Au5AgAl (P4/mmm)

Au5AgAl was derived from Au5AgGa (P4/mmm) by replacing Ga by Al.

The geometry is from r2SCAN (our DFT code, 500 eV cutoff) under symmetry constraints. Values from PBEsol (our DFT code) and the machine-learned potential PET-OMAD-S follow a separate relaxation.

Computing times, on virtual CPUs of a shared AMD EPYC server
Method | k-points | One run
r2SCAN (our DFT code) | 9×9×5 | 52 s on 1 CPU
PBEsol (our DFT code) | 9×9×5 | 32 s on 1 CPU
TM (VASP) | 9×9×5 | not given
r2SCAN+rVV10 (VASP) | 9×9×5 | not given
HSE06 (our DFT code) | 7×7×4 | 51 s on 4 CPUs
HISS+SOC (our DFT code) | 7×7×4 | 94 s on 16 CPUs
PET-OMAD-S | n/a | under 1 s on 1 CPU
One run is the wall time to compute the 7-atom cell from scratch, at fixed geometry with those k-points, plus any analysis of its bands, orbitals and charges, which differs between methods.

The resistivity is only the part that phonons cause in a perfect, ordered crystal, by the Boltzmann equation with harmonic phonons and no thermal expansion. In tests, half of 74 compounds measured 1.1 to 2 times r2SCAN's value, or 1.2 to 2.1 times PBEsol's, in part from their defects. A quarter measured more, carbides often several times as much, and a few about a third less than was computed. Spin-orbit coupling is left out, and can matter with Au: in tests with Ta, W, Re, Ir and Pt, leaving it out put the resistivity 4 to 36% low. The mean over directions is the inverse of the mean conductivity, and is near a polycrystal's value.

Formation energy (eV/atom): r2SCAN gives −0.172, PBEsol gives −0.156, PET-OMAD-S gives −0.156
Volume per atom (Å³): r2SCAN gives 17.87, PBEsol gives 17.40, PET-OMAD-S gives 17.34
Resistivity from phonons at 300 K (mean over directions), in μΩ cm: r2SCAN gives 7.56, PBEsol gives 7.01
Bulk modulus (GPa): PBEsol gives 141, PET-OMAD-S gives 133

It has no band gap in r2SCAN. It has none in HSE06 or HISS+SOC either.

At 0 K, r2SCAN finds no imaginary vibration in a supercell of 126 atoms.

{"space_group": "P4/mmm (No. 123)", "abc_angstrom": [4.14, 4.14, 7.299], "angles": [90, 90, 90], "sites": [["Al", "1d", 0.5, 0.5, 0.5], ["Ag", "1a", 0, 0, 0], ["Au", "1c", 0.5, 0.5, 0], ["Au", "4i", 0, 0.5, 0.2873]]}